SrGa2Al2 (C2/m)

The starting structure is that of SrAl4 (I4/mmm), with 1/2 of the Al replaced by Ga in one ordered arrangement.

GPAW relaxed the cell in PBEsol, with GPAW's PBE PAW data sets, plane waves to 450 eV, Gaussian smearing of 0.1 eV. A copy was also relaxed with the machine-learned potential PET-OMat-S.

Computing times, on virtual CPUs of a shared server
Method | k-points | One run
PBEsol (GPAW) | 8×8×4 | 4.3 min on 2 CPUs
PET-OMat-S | n/a | under 1 s on 1 CPU
One run is the wall time to compute the 10-atom cell from scratch, at fixed geometry with those k-points, plus any analysis of its bands, orbitals and charges, which differs between methods.

The density of states is a broadened average over interpolated bands, and can be 20% or more from the value at the Fermi level itself.

Formation energy (eV/atom): PBEsol gives −0.327, PET-OMat-S gives −0.328
Volume per atom (Å³): PBEsol gives 21.38, PET-OMat-S gives 22.08
Bulk modulus (GPa): PET-OMat-S gives 51
Density of states at E_F (states/eV per atom): PBEsol gives 0.25
Highest phonon at Γ (cm⁻¹): PBEsol gives 391, PET-OMat-S gives 367

It has no band gap in PBEsol.

At 0 K, PBEsol finds no imaginary vibration at the zone centre.

The crystal is monoclinic (C2/m). Its primitive cell in JSON:
{"lattice_angstrom": [[5.9236, -2.2077, -0.0568], [5.9236, 2.2077, -0.0568], [-3.2963, 0.0, 8.2064]], "species": ["Al", "Al", "Al", "Al", "Ga", "Ga", "Ga", "Ga", "Sr", "Sr"], "fractional": [[0.7486, 0.7486, 0.8808], [0.2514, 0.2514, 0.1192], [0.6166, 0.6166, 0.0638], [0.3834, 0.3834, 0.9362], [0.2493, 0.2493, 0.6218], [0.6167, 0.6167, 0.563], [0.3833, 0.3833, 0.437], [0.7507, 0.7507, 0.3782], [0.9983, 0.9983, 0.7449], [0.0017, 0.0017, 0.2551]]}